Relaxed structures: ScPb2TaO6

In ScPb2TaO6, every Sc atom was replaced by Fe, Ru or Bi. Each began in the structure of ScPb2TaO6, and the atoms and the lattice relaxed within its symmetry.

FePb2TaO6 (Fm-3m), spin-polarized, not the ground state, relaxed in PBE (VASP):
{"group": "Fm-3m", "cell": {"a": 8.077}, "sites": [["Fe", "4a", 0, 0, 0], ["O", "24e", 0, 0, 0.2522], ["Pb", "8c", 0.25, 0.25, 0.25], ["Ta", "4b", 0, 0, 0.5]]}

FePb2TaO6 (Fm-3m), held on the lattice of ScPb2TaO6, spin-polarized, relaxed in PBE (VASP):
{"group": "Fm-3m", "cell": {"a": 8.203}, "sites": [["Fe", "4a", 0, 0, 0], ["O", "24e", 0, 0, 0.2536], ["Pb", "8c", 0.25, 0.25, 0.25], ["Ta", "4b", 0, 0, 0.5]]}
